Crystal record: Cr2Zn (I4/mmm)

This crystal was modelled from Cr2Al (I4/mmm) by replacing Al by Zn.

Our DFT code relaxed the cell in PBEsol, with our DFT code's soft PAW datasets, plane waves to 420 eV, Gaussian smearing of 0.1 eV. A copy was also relaxed with the hybrid HSE06 (our DFT code), the machine-learned potential PET-OMat-S and mBEEF (VASP).

Computing times, on virtual CPUs of a shared AMD EPYC server
Method | k-points | One run
PBEsol (our DFT code) | 14×14×14 | 23 s on 1 CPU
mBEEF (VASP) | 14×14×14 | not given
r2SCAN (our DFT code) | 14×14×14 | 23 s on 1 CPU
HSE06 (our DFT code) | 11×11×11 | 28 s on 4 CPUs
RPA@r2SCAN (VASP) | n/a | not given
PET-OMat-S | n/a | under 1 s on 1 CPU
PBEsol+DMFT (w2dynamics) | 20×20×20 | not given
One run is the wall time to compute the 3-atom cell from scratch, at fixed geometry with those k-points, plus any analysis of its bands, orbitals and charges, which differs between methods. The RPA's time for a cell covers about twenty starts of its program, on the primitive cell and several k-meshes, which count as one run. DMFT's k-points and times are for primitive cells, which can have fewer atoms, and one run covers its bands and all the iterations of its loop.

The properties listed below are for a state without spin. A further run found that under PBEsol a magnetic state lies lower, so the missing moment comes from the set-up and isn't that functional's prediction. Bulk Cr2Zn was computed without spin, since parallel spins gain little or nothing in it. At its relaxed geometry under PBEsol, an antiparallel start keeps its moments and ends about 35 meV per magnetic atom lower, so the moment, gap and stability given are not the ground state's. The Fermi velocity is from interpolated bands, which at times puts it 10 to 20% too low. HSE06 tends to make a metal's bands too wide and its moments too large, so a GGA is often nearer to measurement. mBEEF is a meta-GGA that was fitted to molecules, solids and adsorption together. The density of states is a broadened average over interpolated bands, and can be 20% or more from the value at the Fermi level itself.

The crystal is tetragonal (I4/mmm). Its primitive cell in extended XYZ format, in Å:
3
Lattice="0 -2.932 0 -2.932 0 0 1.466 -1.466 -4.2005" pbc="T T T"
Zn 0 0 0
Cr -1.466 -1.466 -1.564
Cr 0 -2.932 -2.636

Property | PBEsol | HSE06 | PET-OMat-S | mBEEF
Formation energy (eV/atom) | 0.161 | 0.898 | 0.152 | 0.336
Volume per atom (Å³) | 12.04 | 12.25 | 12.78 | 12.07
Density of states at E_F (states/eV per atom) | 0.80 | 0.39 | n/a | 0.71
Highest phonon at Γ (cm⁻¹) | 303 | 335 | 248 | n/a
Mean Fermi velocity (10⁵ m/s) | 2.1 | 3.6 | n/a | 2.5

It has no band gap in PBEsol, and the states at the Fermi level are mainly Cr d. It has none in HSE06 either. Dynamical mean-field theory (PBEsol+DMFT in w2dynamics; U = 4.5 eV and J = 0.7 eV on Cr d) describes the paramagnet at 600 K. Such results depend on U and J. The paramagnet is a Fermi liquid. It has a mass enhancement of 1.4 and no large unscreened d moment.

At 0 K, PBEsol finds it unstable against strain, though local-orbital LDA in the program CP2K finds no imaginary vibration at the zone centre. In PBEsol it is unstable against its elements, as long as it has no moment. The RPA's numerical error is about 5 meV per atom in a crystal with a clear gap and 15 in one without, or at times three times that, so it doesn't resolve smaller differences. Its formation energies count from magnetic elements whose own energies can be 0.1 to 0.2 eV per atom off. In RPA@r2SCAN (VASP), at the PBEsol geometry and so with some strain energy, this crystal's formation energy from the elements is 0.144 eV/atom.